Relaxed structures: Sn2Ge3Se4Te

One point defect at a time was put into Sn2Ge3Se4Te: Se-on-Sn antisite (next to 4 Se and 2 Te); Sn vacancy (next to 5 Se and 1 Te). The perfect cell has 30 atoms. Its lattice was held, and the atoms relaxed.

Sn2Ge3Se4Te (Cm), relaxed in PBEsol:
{"group": "Cm", "cell": {"a": 13.846, "b": 4.077, "c": 10.09, "beta": 119.93}, "sites": [["Ge", "2a", 0.0945, 0.5, 0.3795], ["Ge", "2a", 0.2839, 0.5, 0.1913], ["Ge", "2a", 0.4924, 0.5, 0.0044], ["Se", "2a", 0.0982, 0.5, 0.9089], ["Se", "2a", 0.2093, 0, 0.2867], ["Se", "2a", 0.3079, 0.5, 0.7156], ["Se", "2a", 0.4175, 0, 0.1096], ["Sn", "2a", 0.1972, 0, 0.8144], ["Sn", "2a", 0.3903, 0, 0.6044], ["Te", "2a", 0.0089, 0, 0.4852]]}

A neutral Se-on-Sn antisite (next to 4 Se and 2 Te) in Sn2Ge3Se4Te (Cm), 30-atom cell, relaxed in PBEsol:
30
Lattice="-6.9232 -6.1154 0.0003 -6.9232 6.1154 0.0003 5.034 0 -8.7448" pbc="T T T"
Ge -2.009 -2.023 -8.724
Ge -1.999 2.037 -8.631
Ge -1.941 6.102 -8.648
Se -3.545 -4.116 -7.773
Se -3.54 0.004 -7.803
Se -3.532 4.028 -7.765
Ge -5.866 -2.002 -7.116
Ge 1.116 -0.019 -7.088
Ge -5.9 1.967 -7.1
Se -7.488 -0.048 -6.451
Se -0.419 2.043 -6.273
Se -0.456 -2.092 -6.247
Ge -2.552 -3.97 -5.381
Ge -2.481 -0.007 -5.305
Ge -2.548 4.023 -5.349
Te -4.324 -1.958 -4.483
Te -11.112 -0.016 -4.452
Te -4.307 1.966 -4.471
Sn -6.464 -4.057 -3.491
Sn -6.408 4.123 -3.539
Se -6.679 0.243 -3.358
Se -1.266 -0.028 -2.728
Se -8.176 -2.069 -2.459
Se -8.077 2.003 -2.497
Sn -3.172 2.064 -1.66
Sn -3.247 -2.026 -1.64
Sn -10.153 -0.005 -1.597
Se -5.025 4.035 -0.864
Se -5.082 -4.065 -0.836
Se -4.931 -0.079 -0.696

A neutral Sn vacancy (next to 5 Se and 1 Te) in Sn2Ge3Se4Te (Cm), 30-atom cell, relaxed in PBEsol:
29
Lattice="-6.9232 -6.1154 0.0003 -6.9232 6.1154 0.0003 5.034 0 -8.7448" pbc="T T T"
Ge -1.883 -5.965 -8.734
Ge -1.943 -2.038 -8.698
Ge -1.883 1.888 -8.734
Se -3.548 -4.047 -7.807
Se -3.548 -0.03 -7.807
Se -3.776 4.077 -7.834
Ge 1.19 -0.165 -7.137
Ge -5.734 2.204 -7.137
Ge -5.791 -2.038 -6.879
Se -0.44 -2.038 -6.271
Se -7.4 -0.026 -6.212
Se -0.477 2.064 -6.212
Ge -2.554 4.077 -5.611
Ge -2.53 -4.072 -5.359
Ge -2.53 -0.005 -5.359
Te -11.2 0.019 -4.481
Te -4.277 2.02 -4.482
Te -4.2 -2.038 -4.435
Sn -6.471 -4.082 -3.461
Sn -6.471 0.005 -3.461
Sn -6.485 4.077 -3.354
Se -8.175 -2.038 -2.488
Se -1.237 0.047 -2.541
Se -8.16 1.991 -2.541
Sn -10.165 -0.008 -1.603
Sn -3.241 2.046 -1.603
Se -5.129 -4.143 -0.791
Se -5.129 0.066 -0.791
Se -5.104 4.077 -0.837
